Cs2TaNbO6 (Pmm2)

This crystal was built from K2TaNbO6 (Pmm2; itself made from KNbO3 by substitution) by replacing K by Cs.

How was it computed?
Structure relaxed by PBE in the program VASP. Relaxed separately: the machine-learned potential SevenNet-l3i5.

Computing times, on virtual CPUs of a shared server
Method | k-points | One run
PBE (VASP) | 7×3×6 | 3.6 min on 1 CPU
SevenNet-l3i5 | n/a | under 1 s on 1 CPU
One run is the wall time to compute the 10-atom cell from scratch, at fixed geometry with those k-points, plus any analysis of its bands, orbitals and charges, which differs between methods.

The cell's proportions changed by 59% as it relaxed.

Where are the atoms?
The crystal is orthorhombic (Pmm2). Its primitive cell in JSON:
{"lattice_angstrom": [[0.0, 3.8573, 0.0], [0.0, 0.0, 7.713], [6.2598, 0.0, 0.0]], "species": ["O", "O", "O", "O", "O", "O", "Cs", "Cs", "Nb", "Ta"], "fractional": [[0.0, 0.2496, 0.0225], [0.5, 0.0, 0.0207], [0.0, 0.0, 0.6503], [0.0, 0.7504, 0.0225], [0.5, 0.5, 0.0236], [0.0, 0.5, 0.6553], [0.5, 0.2499, 0.4277], [0.5, 0.7501, 0.4277], [0.0, 0.5, 0.9409], [0.0, 0.0, 0.9394]]}

What is known of its stability?
At 0 K, SevenNet-l3i5 finds no imaginary vibration in a supercell of 40 atoms.

What does the calculation predict?
Method | Band gap (eV) | Formation energy (eV/atom) | Volume per atom (Å³) | Bulk modulus (GPa)
PBE | 1.88 | −2.544 | 18.62 | n/a
SevenNet-l3i5 | n/a | −2.482 | 18.84 | 66

In PBE the gap is indirect; the valence edge is mainly O p; the conduction edge is mainly Nb d and Ta d. mBJ in the program VASP has no result, as it failed a test of convergence.